Relaxed structures: Mg3HgSe4

In Mg3HgSe4, one Hg atom in 4 was replaced by Zn, Au or Bi. All runs used one cell of 32 atoms, in which the atoms and the lattice relaxed.

Mg3HgSe4 (Pmn21), relaxed in HSE06:
{"group": "Pmn2_1", "cell": {"a": 8.507, "b": 7.368, "c": 6.919}, "sites": [["Hg", "2a", 0, 0.8334, 0.5014], ["Mg", "2a", 0, 0.1676, 0.9992], ["Mg", "4b", 0.2498, 0.3337, 0.4988], ["Se", "2a", 0, 0.176, 0.3721], ["Se", "2a", 0, 0.8343, 0.8884], ["Se", "4b", 0.2433, 0.3375, 0.8719]]}

Mg3HgSe4 (Pmn21), relaxed in PBEsol:
{"group": "Pmn2_1", "cell": {"a": 8.474, "b": 7.34, "c": 6.891}, "sites": [["Hg", "2a", 0, 0.8331, 0.5018], ["Mg", "2a", 0, 0.1669, 0.999], ["Mg", "4b", 0.2496, 0.3336, 0.4987], ["Se", "2a", 0, 0.1746, 0.3724], ["Se", "2a", 0, 0.8337, 0.8875], ["Se", "4b", 0.2439, 0.3371, 0.8722]]}

Mg3HgSe4 (Pmn21), relaxed in r2SCAN+D3(BJ)-ATM:
{"group": "Pmn2_1", "cell": {"a": 8.461, "b": 7.327, "c": 6.894}, "sites": [["Hg", "2a", 0, 0.8331, 0.5024], ["Mg", "2a", 0, 0.1677, 0.9993], ["Mg", "4b", 0.2497, 0.3337, 0.4988], ["Se", "2a", 0, 0.177, 0.3713], ["Se", "2a", 0, 0.8345, 0.8901], ["Se", "4b", 0.2424, 0.3381, 0.8709]]}

Zn substituting for Hg in Mg3HgSe4 (Pmn21), 1 in 4, relaxed in HSE06:
32
Lattice="0 7.335 6.8815 0 -7.3356 6.8822 8.4682 -0.0003 6.8819" pbc="T T T"
Zn 0 1.217 3.434
Se 0 -1.143 4.254
Se 2.048 2.392 4.251
Mg 0 -1.205 6.841
Mg 2.102 2.438 6.839
Mg 2.097 -4.9 6.932
Hg 4.234 -1.224 6.872
Mg 0 6.128 6.934
Se 0 1.22 7.66
Se 0 -6.123 7.817
Se 2.042 -2.466 7.754
Se 6.406 -2.494 7.757
Se 4.219 1.299 7.752
Se 2.063 4.841 7.757
Mg 4.223 -6.104 10.333
Mg 2.085 -2.479 10.333
Mg 6.366 -2.424 10.336
Hg 0 1.23 10.323
Mg 4.245 1.232 10.333
Mg 2.102 4.911 10.335
Mg 6.383 4.856 10.332
Se 4.212 -1.231 11.08
Se 6.42 2.392 11.133
Se 4.256 6.104 11.079
Se 6.291 -4.842 11.233
Se 0 -1.279 11.24
Se 2.178 2.493 11.233
Mg 6.366 2.438 13.721
Mg 6.371 -4.9 13.813
Hg 4.234 -1.224 13.754
Se 6.426 -2.467 14.635
Se 4.249 1.298 14.634

Zn substituting for Hg in Mg3HgSe4 (Pmn21), 1 in 4, relaxed in PBEsol:
32
Lattice="0 7.305 6.851 0 -7.3059 6.8519 8.4324 -0.0004 6.8514" pbc="T T T"
Zn 0 1.214 3.417
Se 0 -1.115 4.227
Se 2.024 2.371 4.221
Mg 0 -1.193 6.806
Hg 4.216 -1.22 6.839
Mg 2.095 2.427 6.8
Mg 2.087 -4.883 6.907
Mg 0 6.109 6.911
Se 0 1.221 7.633
Se 2.036 -2.452 7.716
Se 6.373 -2.484 7.721
Se 4.198 1.285 7.716
Se 2.059 4.821 7.721
Se 0 -6.094 7.803
Mg 4.207 -6.082 10.29
Mg 2.071 -2.472 10.288
Mg 6.344 -2.412 10.292
Hg 0 1.227 10.276
Mg 4.226 1.223 10.29
Mg 6.362 4.834 10.288
Mg 2.089 4.893 10.292
Se 4.192 -1.232 11.035
Se 4.24 6.073 11.034
Se 6.408 2.371 11.072
Se 6.269 -4.824 11.185
Se 0 -1.263 11.194
Se 2.163 2.482 11.185
Hg 4.216 -1.22 13.69
Mg 6.338 2.427 13.652
Mg 6.345 -4.883 13.758
Se 6.396 -2.452 14.568
Se 4.234 1.285 14.568

Zn substituting for Hg in Mg3HgSe4 (Pmn21), 1 in 4, relaxed in r2SCAN:
32
Lattice="0 7.3242 6.8817 0 -7.3246 6.8821 8.4555 -0.0002 6.8819" pbc="T T T"
Zn 0 1.215 3.433
Se 2.038 2.383 4.249
Se 0 -1.132 4.253
Mg 0 -1.202 6.836
Mg 2.099 2.434 6.833
Mg 2.092 -4.894 6.935
Hg 4.227 -1.223 6.868
Mg 0 6.121 6.937
Se 0 1.218 7.652
Se 0 -6.114 7.827
Se 2.031 -2.465 7.758
Se 6.403 -2.496 7.762
Se 4.211 1.305 7.756
Se 2.053 4.829 7.761
Mg 4.217 -6.093 10.332
Mg 2.078 -2.478 10.332
Mg 6.359 -2.418 10.335
Hg 0 1.229 10.318
Mg 4.239 1.231 10.332
Mg 6.378 4.846 10.332
Mg 2.097 4.906 10.335
Se 4.203 -1.23 11.069
Se 6.417 2.382 11.131
Se 4.252 6.095 11.069
Se 6.275 -4.829 11.242
Se 0 -1.281 11.248
Se 2.181 2.495 11.241
Hg 4.228 -1.223 13.75
Mg 6.357 2.434 13.715
Mg 6.364 -4.894 13.817
Se 6.425 -2.465 14.64
Se 4.245 1.305 14.638

Zn substituting for Hg in Mg3HgSe4 (Pmn21), 1 in 4, relaxed in r2SCAN+D3(BJ)-ATM:
32
Lattice="0 7.2917 6.8532 0 -7.2921 6.8537 8.4179 -0.0002 6.8535" pbc="T T T"
Zn 0 1.209 3.418
Se 0 -1.128 4.235
Se 2.03 2.371 4.23
Mg 0 -1.197 6.806
Hg 4.209 -1.217 6.837
Mg 2.09 2.424 6.803
Mg 2.082 -4.872 6.908
Mg 0 6.094 6.91
Se 0 1.213 7.618
Se 2.021 -2.454 7.727
Se 6.374 -2.486 7.731
Se 4.191 1.3 7.725
Se 2.043 4.806 7.731
Se 0 -6.088 7.795
Mg 4.199 -6.065 10.29
Mg 2.068 -2.468 10.29
Mg 6.331 -2.408 10.293
Hg 0 1.224 10.273
Mg 4.219 1.227 10.29
Mg 6.35 4.824 10.29
Mg 2.087 4.884 10.293
Se 4.184 -1.224 11.021
Se 4.234 6.068 11.02
Se 6.388 2.371 11.084
Se 6.247 -4.807 11.197
Se 0 -1.276 11.204
Se 2.171 2.485 11.197
Hg 4.209 -1.217 13.691
Mg 6.328 2.424 13.656
Mg 6.336 -4.873 13.761
Se 6.397 -2.454 14.58
Se 4.227 1.3 14.579

Au substituting for Hg in Mg3HgSe4 (Pmn21), 1 in 4, spin-polarized, relaxed in HSE06:
32
Lattice="0 7.4164 6.9528 0 -7.4065 6.9421 8.3694 0.005 6.9475" pbc="T T T"
Au 0 1.294 3.359
Se 0 -1.226 4.344
Se 2.004 2.53 4.393
Mg 2.081 -4.938 6.93
Mg 0 -1.248 6.901
Hg 4.186 -1.24 6.934
Mg 2.064 2.466 6.999
Mg 0 6.17 6.967
Se 0 -6.214 7.708
Se 2.03 -2.525 7.835
Se 0 1.178 7.777
Se 4.193 1.287 7.835
Se 6.334 -2.525 7.852
Se 2.035 4.886 7.857
Mg 4.1 -6.179 10.408
Mg 6.309 -2.456 10.436
Mg 2.066 -2.443 10.408
Mg 4.269 1.232 10.413
Mg 2.06 4.955 10.441
Mg 6.303 4.968 10.413
Hg 0 1.269 10.452
Se 4.186 -1.213 11.203
Se 4.184 6.199 11.208
Se 6.156 -4.887 11.299
Se 0 -1.253 11.331
Se 2.213 2.524 11.304
Se 6.366 2.535 11.34
Mg 6.288 -4.933 13.878
Hg 4.184 -1.235 13.882
Mg 6.305 2.471 13.947
Se 6.34 -2.52 14.783
Se 4.177 1.292 14.782

Au substituting for Hg in Mg3HgSe4 (Pmn21), 1 in 4, spin-polarized, relaxed in PBEsol:
32
Lattice="0 7.3783 6.9393 0 -7.3462 6.905 8.3465 0.0161 6.9221" pbc="T T T"
Au 0 1.294 3.312
Se 0 -1.155 4.318
Se 2.015 2.487 4.377
Mg 2.081 -4.891 6.902
Mg 0 -1.208 6.88
Hg 4.174 -1.221 6.905
Mg 0 6.13 6.94
Mg 2.072 2.462 6.961
Se 0 -6.166 7.679
Se 2.024 -2.488 7.803
Se 6.311 -2.492 7.822
Se 0 1.202 7.758
Se 4.182 1.28 7.814
Se 2.036 4.87 7.839
Mg 4.098 -6.117 10.37
Mg 2.064 -2.44 10.374
Mg 6.294 -2.404 10.395
Mg 4.249 1.246 10.387
Hg 0 1.272 10.411
Mg 6.282 4.922 10.391
Mg 2.052 4.958 10.412
Se 4.167 -1.194 11.17
Se 4.18 6.168 11.188
Se 6.16 -4.831 11.253
Se 0 -1.235 11.278
Se 2.186 2.532 11.27
Se 6.332 2.503 11.299
Mg 6.266 -4.874 13.824
Hg 4.172 -1.205 13.827
Mg 6.275 2.478 13.883
Se 6.322 -2.472 14.725
Se 4.164 1.296 14.737

Au substituting for Hg in Mg3HgSe4 (Pmn21), 1 in 4, spin-polarized, relaxed in r2SCAN:
32
Lattice="0 7.4125 6.9601 0 -7.3963 6.9428 8.3547 0.0081 6.9514" pbc="T T T"
Au 0 1.502 3.206
Se 0 -1.163 4.332
Se 2.017 2.521 4.42
Mg 2.096 -4.918 6.925
Mg 0 -1.251 6.873
Hg 4.178 -1.249 6.931
Mg 2.061 2.451 7.022
Mg 0 6.115 6.981
Se 0 -6.226 7.649
Se 0 1.161 7.789
Se 2.014 -2.526 7.85
Se 6.321 -2.54 7.878
Se 4.192 1.282 7.852
Se 2.034 4.865 7.887
Mg 4.091 -6.174 10.418
Mg 2.066 -2.453 10.422
Mg 4.264 1.23 10.427
Mg 6.289 4.951 10.431
Mg 6.325 -2.434 10.463
Hg 0 1.259 10.469
Mg 2.03 4.97 10.472
Se 4.178 -1.213 11.203
Se 4.177 6.192 11.212
Se 6.139 -4.872 11.308
Se 2.216 2.532 11.316
Se 0 -1.269 11.352
Se 6.338 2.529 11.371
Mg 6.259 -4.91 13.877
Hg 4.176 -1.241 13.882
Mg 6.294 2.46 13.973
Se 6.341 -2.518 14.802
Se 4.163 1.29 14.804

Au substituting for Hg in Mg3HgSe4 (Pmn21), 1 in 4, spin-polarized, relaxed in r2SCAN+D3(BJ)-ATM:
32
Lattice="0 7.3803 6.9345 0 -7.361 6.9139 8.3137 0.0097 6.9242" pbc="T T T"
Au 0 1.467 3.205
Se 0 -1.148 4.315
Se 2.007 2.51 4.404
Mg 0 -1.242 6.849
Mg 2.083 -4.895 6.897
Hg 4.158 -1.24 6.9
Mg 2.052 2.442 6.994
Mg 0 6.088 6.952
Se 0 -6.198 7.617
Se 2.003 -2.514 7.819
Se 6.29 -2.527 7.848
Se 0 1.157 7.76
Se 4.172 1.277 7.823
Se 2.024 4.843 7.859
Mg 4.068 -6.14 10.376
Mg 2.055 -2.442 10.379
Mg 6.293 -2.417 10.42
Mg 4.246 1.231 10.386
Hg 0 1.26 10.429
Mg 6.259 4.928 10.389
Mg 2.021 4.953 10.43
Se 4.155 -1.202 11.156
Se 4.158 6.168 11.166
Se 6.106 -4.843 11.263
Se 0 -1.26 11.306
Se 2.207 2.528 11.273
Se 6.307 2.52 11.329
Mg 6.23 -4.885 13.821
Hg 4.156 -1.231 13.824
Mg 6.262 2.452 13.918
Se 6.311 -2.504 14.743
Se 4.141 1.287 14.747

Bi substituting for Hg in Mg3HgSe4 (Pmn21), 1 in 4, spin-polarized, relaxed in HSE06:
32
Lattice="0 7.4214 6.9668 0 -7.4218 6.9671 8.5553 -0.0002 6.967" pbc="T T T"
Bi 0 1.24 4.055
Se 0 -1.583 4.439
Mg 2.094 -4.976 6.926
Hg 4.282 -1.241 6.949
Mg 0 6.243 6.922
Mg 0 -1.307 7.015
Mg 2.184 2.506 7.018
Se 0 -6.186 7.698
Se 0 1.22 7.67
Se 2.11 -2.53 7.844
Se 6.49 -2.477 7.839
Se 4.306 1.297 7.834
Se 2.065 4.945 7.839
Mg 4.314 -6.188 10.404
Mg 6.375 -2.543 10.415
Mg 2.175 -2.39 10.418
Hg 0 1.229 10.371
Mg 4.242 1.233 10.404
Mg 2.18 4.879 10.415
Mg 6.38 5.031 10.417
Se 4.321 -1.199 11.221
Se 4.234 6.222 11.221
Se 6.362 -4.954 11.298
Se 0 -1.325 11.292
Se 2.193 2.468 11.298
Se 2.417 -4.761 11.409
Se 6.138 2.66 11.409
Mg 6.461 -4.976 13.893
Hg 4.273 -1.241 13.916
Mg 6.371 2.506 13.985
Se 6.445 -2.53 14.811
Se 4.249 1.296 14.801

Bi substituting for Hg in Mg3HgSe4 (Pmn21), 1 in 4, spin-polarized, relaxed in PBEsol:
32
Lattice="0 7.419 6.88 0 -7.4184 6.8792 8.5437 0.0003 6.8796" pbc="T T T"
Bi 0 1.244 4.02
Se 0 -1.581 4.32
Mg 2.09 -4.981 6.903
Mg 0 -1.339 6.885
Hg 4.268 -1.247 6.871
Mg 2.225 2.534 6.894
Mg 0 6.245 6.899
Se 0 1.231 7.285
Se 6.465 -2.474 7.749
Se 4.291 1.28 7.742
Se 2.078 4.945 7.749
Se 0 -6.185 7.799
Se 2.1 -2.522 7.751
Hg 0 1.228 10.032
Mg 4.356 -6.186 10.303
Mg 6.337 -2.58 10.314
Mg 2.141 -2.353 10.315
Mg 4.188 1.233 10.303
Mg 2.207 4.839 10.314
Mg 6.402 5.066 10.316
Se 4.309 -1.2 11.086
Se 4.235 6.219 11.086
Se 6.395 -4.97 11.203
Se 2.422 -4.754 11.208
Se 0 -1.277 11.199
Se 2.149 2.449 11.203
Se 6.122 2.665 11.208
Mg 6.454 -4.981 13.783
Hg 4.276 -1.247 13.751
Mg 6.319 2.534 13.773
Se 6.443 -2.522 14.63
Se 4.252 1.28 14.622

Bi substituting for Hg in Mg3HgSe4 (Pmn21), 1 in 4, spin-polarized, relaxed in r2SCAN:
32
Lattice="0 7.4156 6.9617 0 -7.4176 6.9637 8.5515 -0.001 6.9627" pbc="T T T"
Bi 0 1.241 4.053
Se 0 -1.59 4.431
Mg 2.094 -4.975 6.932
Hg 4.281 -1.244 6.942
Mg 0 6.237 6.924
Mg 0 -1.316 7.002
Mg 2.192 2.509 7.005
Se 0 1.218 7.609
Se 0 -6.185 7.713
Se 2.102 -2.532 7.847
Se 6.494 -2.48 7.843
Se 4.302 1.301 7.836
Se 2.058 4.936 7.842
Hg 0 1.228 10.315
Mg 4.319 -6.182 10.403
Mg 6.369 -2.549 10.415
Mg 2.169 -2.384 10.417
Mg 4.232 1.235 10.402
Mg 2.182 4.867 10.414
Mg 6.382 5.033 10.416
Se 4.32 -1.197 11.205
Se 4.232 6.22 11.204
Se 6.358 -4.951 11.307
Se 0 -1.33 11.3
Se 2.194 2.466 11.306
Se 2.425 -4.754 11.398
Se 6.127 2.663 11.397
Mg 6.457 -4.976 13.895
Hg 4.27 -1.245 13.905
Mg 6.359 2.508 13.968
Se 6.449 -2.533 14.81
Se 4.249 1.3 14.799

Bi substituting for Hg in Mg3HgSe4 (Pmn21), 1 in 4, spin-polarized, relaxed in r2SCAN+D3(BJ)-ATM:
32
Lattice="0 7.3813 6.9296 0 -7.3848 6.9332 8.5121 -0.0017 6.9314" pbc="T T T"
Bi 0 1.233 4.034
Se 0 -1.591 4.41
Mg 2.086 -4.952 6.905
Hg 4.262 -1.24 6.908
Mg 0 6.209 6.896
Mg 0 -1.312 6.968
Mg 2.181 2.496 6.971
Se 0 1.21 7.573
Se 0 -6.156 7.693
Se 2.092 -2.52 7.813
Se 6.466 -2.471 7.808
Se 4.282 1.295 7.799
Se 2.047 4.913 7.806
Hg 0 1.22 10.265
Mg 4.298 -6.155 10.354
Mg 6.338 -2.543 10.367
Mg 2.158 -2.37 10.37
Mg 4.214 1.228 10.353
Mg 2.174 4.84 10.366
Mg 6.354 5.013 10.368
Se 4.302 -1.191 11.152
Se 4.21 6.192 11.15
Se 6.329 -4.933 11.26
Se 2.417 -4.729 11.346
Se 0 -1.324 11.254
Se 2.183 2.45 11.259
Se 6.096 2.654 11.344
Mg 6.427 -4.953 13.836
Hg 4.25 -1.242 13.84
Mg 6.332 2.495 13.903
Se 6.42 -2.522 14.744
Se 4.23 1.293 14.731
